Relaxed structures: Zr2Ag

In Zr2Ag, every Zr atom was replaced by Ti or W. Each began in the structure of Zr2Ag, and the atoms and the lattice relaxed within its symmetry.

W2Ag (I4/mmm), unstable to distortion according to a learned potential, relaxed in PBEsol (our DFT code):
{"group": "I4/mmm", "cell": {"a": 2.665, "c": 13.426}, "sites": [["Ag", "2a", 0, 0, 0], ["W", "4e", 0, 0, 0.3337]]}

W2Ag (I4/mmm), unstable to distortion according to a learned potential, relaxed in PBE (Quantum ESPRESSO):
{"group": "I4/mmm", "cell": {"a": 2.693, "c": 13.626}, "sites": [["Ag", "2a", 0, 0, 0], ["W", "4e", 0, 0, 0.3332]]}

Ti2Ag (I4/mmm), held on the lattice of Zr2Ag, relaxed in PBE (Quantum ESPRESSO):
{"group": "I4/mmm", "cell": {"a": 3.254, "c": 12.167}, "sites": [["Ag", "2a", 0, 0, 0], ["Ti", "4e", 0, 0, 0.3247]]}
